Relaxed structures: SrO

In SrO, every Sr atom was replaced by Ca or Ba. Each began in the structure of SrO, and the atoms and the lattice relaxed within its symmetry.

BaO (Fm-3m), held on the lattice of SrO, relaxed in PBE (VASP):
{"group": "Fm-3m", "cell": {"a": 5.205}, "sites": [["Ba", "4b", 0, 0, 0.5], ["O", "4a", 0, 0, 0]]}

BaO (Fm-3m), held on the lattice of SrO, relaxed in PBEsol (Quantum ESPRESSO):
{"group": "Fm-3m", "cell": {"a": 5.123}, "sites": [["Ba", "4b", 0, 0, 0.5], ["O", "4a", 0, 0, 0]]}
